Relaxed structures: Cu2CoGeS4

In Cu2CoGeS4, one Cu atom in 8 was replaced by Zn, Ag or Cd. All runs used one cell of 32 atoms, in which the atoms and the lattice relaxed.

Cu2CoGeS4 (I-42m), spin-polarized, not the ground state, relaxed in r2SCAN+rVV10:
{"group": "I-42m", "cell": {"a": 5.229, "c": 10.484}, "sites": [["Co", "2a", 0, 0, 0], ["Cu", "4d", 0, 0.5, 0.25], ["Ge", "2b", 0, 0, 0.5], ["S", "8i", 0.248, 0.248, 0.3743]]}

Cu2CoGeS4 (I-42m), spin-polarized, not the ground state, relaxed in HSE06:
{"group": "I-42m", "cell": {"a": 5.296, "c": 10.669}, "sites": [["Co", "2a", 0, 0, 0], ["Cu", "4d", 0, 0.5, 0.25], ["Ge", "2b", 0, 0, 0.5], ["S", "8i", 0.2422, 0.2422, 0.376]]}

Cu2CoGeS4 (I-42m), spin-polarized, not the ground state, relaxed in HISS:
{"group": "I-42m", "cell": {"a": 5.284, "c": 10.642}, "sites": [["Co", "2a", 0, 0, 0], ["Cu", "4d", 0, 0.5, 0.25], ["Ge", "2b", 0, 0, 0.5], ["S", "8i", 0.2401, 0.2401, 0.3767]]}

Zn substituting for Cu in Cu2CoGeS4 (I-42m), 1 in 8, spin-polarized, not the ground state, relaxed in r2SCAN:
{"group": "I-4", "cell": {"a": 7.461, "c": 20.983}, "sites": [["Co", "8g", 0.2459, 0.7506, 0.8723], ["Cu", "2a", 0, 0, 0], ["Cu", "2c", 0, 0.5, 0.25], ["Cu", "2d", 0, 0.5, 0.75], ["Cu", "4e", 0, 0, 0.2496], ["Cu", "4f", 0, 0.5, 0.5017], ["Ge", "8g", 0.2464, 0.251, 0.8742], ["S", "8g", 0.0008, 0.255, 0.4363], ["S", "8g", 0.0013, 0.2491, 0.9374], ["S", "8g", 0.0027, 0.7503, 0.6881], ["S", "8g", 0.0043, 0.7494, 0.1878], ["Zn", "2b", 0, 0, 0.5]]}

Zn substituting for Cu in Cu2CoGeS4 (I-42m), 1 in 8, spin-polarized, not the ground state, relaxed in PBEsol:
{"group": "I-4", "cell": {"a": 7.372, "c": 20.719}, "sites": [["Co", "8g", 0.2458, 0.7505, 0.8735], ["Cu", "2a", 0, 0, 0], ["Cu", "2c", 0, 0.5, 0.25], ["Cu", "2d", 0, 0.5, 0.75], ["Cu", "4e", 0, 0, 0.2499], ["Cu", "4f", 0, 0.5, 0.5015], ["Ge", "8g", 0.2468, 0.2504, 0.8737], ["S", "8g", 0.0065, 0.2502, 0.1881], ["S", "8g", 0.0069, 0.7508, 0.9376], ["S", "8g", 0.0075, 0.25, 0.688], ["S", "8g", 0.0082, 0.7438, 0.4358], ["Zn", "2b", 0, 0, 0.5]]}

Zn substituting for Cu in Cu2CoGeS4 (I-42m), 1 in 8, spin-polarized, not the ground state, relaxed in r2SCAN+rVV10:
{"group": "I-4", "cell": {"a": 7.433, "c": 20.88}, "sites": [["Co", "8g", 0.2459, 0.7506, 0.8722], ["Cu", "2a", 0, 0, 0], ["Cu", "2c", 0, 0.5, 0.25], ["Cu", "2d", 0, 0.5, 0.75], ["Cu", "4e", 0, 0, 0.2496], ["Cu", "4f", 0, 0.5, 0.5016], ["Ge", "8g", 0.2463, 0.251, 0.8742], ["S", "8g", 0.0002, 0.2552, 0.4363], ["S", "8g", 0.0007, 0.2491, 0.9375], ["S", "8g", 0.0023, 0.7503, 0.6882], ["S", "8g", 0.004, 0.7494, 0.1879], ["Zn", "2b", 0, 0, 0.5]]}

Ag substituting for Cu in Cu2CoGeS4 (I-42m), 1 in 8, spin-polarized, not the ground state, relaxed in r2SCAN:
{"group": "I-4", "cell": {"a": 7.45, "c": 21.314}, "sites": [["Ag", "2b", 0, 0, 0.5], ["Co", "8g", 0.2469, 0.7515, 0.8727], ["Cu", "2a", 0, 0, 0], ["Cu", "2c", 0, 0.5, 0.25], ["Cu", "2d", 0, 0.5, 0.75], ["Cu", "4e", 0, 0, 0.2529], ["Cu", "4f", 0, 0.5, 0.5022], ["Ge", "8g", 0.2456, 0.7524, 0.1267], ["S", "8g", 0.0019, 0.7539, 0.1903], ["S", "8g", 0.0021, 0.2672, 0.4319], ["S", "8g", 0.0028, 0.2487, 0.9371], ["S", "8g", 0.0044, 0.7481, 0.6874]]}

Ag substituting for Cu in Cu2CoGeS4 (I-42m), 1 in 8, spin-polarized, not the ground state, relaxed in PBEsol:
{"group": "I-4", "cell": {"a": 7.366, "c": 20.934}, "sites": [["Ag", "2b", 0, 0, 0.5], ["Co", "8g", 0.2457, 0.751, 0.8728], ["Cu", "2a", 0, 0, 0], ["Cu", "2c", 0, 0.5, 0.25], ["Cu", "2d", 0, 0.5, 0.75], ["Cu", "4e", 0, 0, 0.2525], ["Cu", "4f", 0, 0.5, 0.5019], ["Ge", "8g", 0.2457, 0.752, 0.1265], ["S", "8g", 0.005, 0.2517, 0.6874], ["S", "8g", 0.0064, 0.7513, 0.9373], ["S", "8g", 0.0082, 0.2466, 0.1899], ["S", "8g", 0.0086, 0.7329, 0.432]]}

Ag substituting for Cu in Cu2CoGeS4 (I-42m), 1 in 8, spin-polarized, not the ground state, relaxed in r2SCAN+rVV10:
{"group": "I-4", "cell": {"a": 7.422, "c": 21.209}, "sites": [["Ag", "2b", 0, 0, 0.5], ["Co", "8g", 0.2468, 0.7514, 0.8727], ["Cu", "2a", 0, 0, 0], ["Cu", "2c", 0, 0.5, 0.25], ["Cu", "2d", 0, 0.5, 0.75], ["Cu", "4e", 0, 0, 0.253], ["Cu", "4f", 0, 0.5, 0.5023], ["Ge", "8g", 0.2455, 0.7525, 0.1266], ["S", "8g", 0.0014, 0.754, 0.1904], ["S", "8g", 0.0015, 0.2673, 0.432], ["S", "8g", 0.0023, 0.2486, 0.9372], ["S", "8g", 0.0041, 0.7479, 0.6875]]}

Ag substituting for Cu in Cu2CoGeS4 (I-42m), 1 in 8, spin-polarized, not the ground state, relaxed in HSE06:
{"group": "I-4", "cell": {"a": 7.514, "c": 21.594}, "sites": [["Ag", "2b", 0, 0, 0.5], ["Co", "8g", 0.2474, 0.7517, 0.8729], ["Cu", "2a", 0, 0, 0], ["Cu", "2c", 0, 0.5, 0.25], ["Cu", "2d", 0, 0.5, 0.75], ["Cu", "4e", 0, 0, 0.2527], ["Cu", "4f", 0, 0.5, 0.5024], ["Ge", "8g", 0.246, 0.7521, 0.1267], ["S", "8g", 0.0072, 0.7537, 0.1894], ["S", "8g", 0.0075, 0.2658, 0.4317], ["S", "8g", 0.0081, 0.2485, 0.9361], ["S", "8g", 0.0094, 0.7482, 0.6867]]}

Ag substituting for Cu in Cu2CoGeS4 (I-42m), 1 in 8, spin-polarized, not the ground state, relaxed in HISS:
{"group": "I-4", "cell": {"a": 7.495, "c": 21.551}, "sites": [["Ag", "2b", 0, 0, 0.5], ["Co", "8g", 0.2474, 0.7516, 0.8729], ["Cu", "2a", 0, 0, 0], ["Cu", "2c", 0, 0.5, 0.25], ["Cu", "2d", 0, 0.5, 0.75], ["Cu", "4e", 0, 0, 0.2527], ["Cu", "4f", 0, 0.5, 0.5024], ["Ge", "8g", 0.2459, 0.7524, 0.1269], ["S", "8g", 0.0091, 0.7538, 0.189], ["S", "8g", 0.0097, 0.2656, 0.4315], ["S", "8g", 0.0104, 0.2485, 0.9357], ["S", "8g", 0.0115, 0.7482, 0.6864]]}

Cd substituting for Cu in Cu2CoGeS4 (I-42m), 1 in 8, spin-polarized, not the ground state, relaxed in r2SCAN:
{"group": "I-4", "cell": {"a": 7.491, "c": 21.177}, "sites": [["Cd", "2b", 0, 0, 0.5], ["Co", "8g", 0.2431, 0.7517, 0.8705], ["Cu", "2a", 0, 0, 0], ["Cu", "2c", 0, 0.5, 0.25], ["Cu", "2d", 0, 0.5, 0.75], ["Cu", "4e", 0, 0, 0.2524], ["Cu", "4f", 0, 0.5, 0.5033], ["Ge", "8g", 0.2443, 0.2465, 0.8727], ["S", "8g", 0.0008, 0.2699, 0.4314], ["S", "8g", 0.0017, 0.248, 0.9368], ["S", "8g", 0.0032, 0.753, 0.1901], ["S", "8g", 0.0043, 0.7485, 0.6876]]}

Cd substituting for Cu in Cu2CoGeS4 (I-42m), 1 in 8, spin-polarized, not the ground state, relaxed in PBEsol:
{"group": "I-4", "cell": {"a": 7.4, "c": 20.889}, "sites": [["Cd", "2b", 0, 0, 0.5], ["Co", "8g", 0.2419, 0.7517, 0.8717], ["Cu", "2a", 0, 0, 0], ["Cu", "2c", 0, 0.5, 0.25], ["Cu", "2d", 0, 0.5, 0.75], ["Cu", "4e", 0, 0, 0.2524], ["Cu", "4f", 0, 0.5, 0.5029], ["Ge", "8g", 0.2448, 0.2465, 0.8723], ["S", "8g", 0.0063, 0.2516, 0.6876], ["S", "8g", 0.0066, 0.7517, 0.9373], ["S", "8g", 0.0077, 0.2469, 0.1901], ["S", "8g", 0.0091, 0.729, 0.4308]]}

Cd substituting for Cu in Cu2CoGeS4 (I-42m), 1 in 8, spin-polarized, not the ground state, relaxed in r2SCAN+rVV10:
{"group": "I-4", "cell": {"a": 7.462, "c": 21.071}, "sites": [["Cd", "2b", 0, 0, 0.5], ["Co", "8g", 0.243, 0.7517, 0.8704], ["Cu", "2a", 0, 0, 0], ["Cu", "2c", 0, 0.5, 0.25], ["Cu", "2d", 0, 0.5, 0.75], ["Cu", "4e", 0, 0, 0.2526], ["Cu", "4f", 0, 0.5, 0.5034], ["Ge", "8g", 0.2442, 0.2463, 0.8727], ["S", "8g", 0.0002, 0.2703, 0.4314], ["S", "8g", 0.0011, 0.2479, 0.937], ["S", "8g", 0.0028, 0.7531, 0.1903], ["S", "8g", 0.004, 0.7483, 0.6877]]}
